Relaxed structures: KCdF3

In KCdF3, every K atom was replaced by Li, Rb or Cs. Each began in the structure of KCdF3, and the atoms and the lattice relaxed within its symmetry.

KCdF3 (Pm-3m), unstable to distortion according to a learned potential, relaxed in PBEsol (VASP):
{"group": "Pm-3m", "cell": {"a": 4.397}, "sites": [["Cd", "1b", 0.5, 0.5, 0.5], ["F", "3c", 0, 0.5, 0.5], ["K", "1a", 0, 0, 0]]}

KCdF3 (Pm-3m), unstable to distortion according to a learned potential, relaxed in BLYP (SIESTA):
{"group": "Pm-3m", "cell": {"a": 4.506}, "sites": [["Cd", "1b", 0.5, 0.5, 0.5], ["F", "3c", 0, 0.5, 0.5], ["K", "1a", 0, 0, 0]]}

LiCdF3 (Pm-3m), unstable to distortion according to a learned potential, relaxed in PBEsol (VASP):
{"group": "Pm-3m", "cell": {"a": 4.354}, "sites": [["Cd", "1b", 0.5, 0.5, 0.5], ["F", "3c", 0, 0.5, 0.5], ["Li", "1a", 0, 0, 0]]}

LiCdF3 (Pm-3m), unstable to distortion according to a learned potential, relaxed in BLYP (SIESTA):
{"group": "Pm-3m", "cell": {"a": 4.451}, "sites": [["Cd", "1b", 0.5, 0.5, 0.5], ["F", "3c", 0, 0.5, 0.5], ["Li", "1a", 0, 0, 0]]}

RbCdF3 (Pm-3m), relaxed in PBEsol (VASP):
{"group": "Pm-3m", "cell": {"a": 4.422}, "sites": [["Cd", "1b", 0.5, 0.5, 0.5], ["F", "3c", 0, 0.5, 0.5], ["Rb", "1a", 0, 0, 0]]}

RbCdF3 (Pm-3m), relaxed in BLYP (SIESTA):
{"group": "Pm-3m", "cell": {"a": 4.55}, "sites": [["Cd", "1b", 0.5, 0.5, 0.5], ["F", "3c", 0, 0.5, 0.5], ["Rb", "1a", 0, 0, 0]]}

CsCdF3 (Pm-3m), relaxed in BLYP (SIESTA):
{"group": "Pm-3m", "cell": {"a": 4.614}, "sites": [["Cd", "1b", 0.5, 0.5, 0.5], ["Cs", "1a", 0, 0, 0], ["F", "3c", 0, 0.5, 0.5]]}

RbCdF3 (Pm-3m), held on the lattice of KCdF3, relaxed in PBEsol (VASP):
{"group": "Pm-3m", "cell": {"a": 4.397}, "sites": [["Cd", "1b", 0.5, 0.5, 0.5], ["F", "3c", 0, 0.5, 0.5], ["Rb", "1a", 0, 0, 0]]}

RbCdF3 (Pm-3m), held on the lattice of KCdF3, relaxed in BLYP (SIESTA):
{"group": "Pm-3m", "cell": {"a": 4.506}, "sites": [["Cd", "1b", 0.5, 0.5, 0.5], ["F", "3c", 0, 0.5, 0.5], ["Rb", "1a", 0, 0, 0]]}
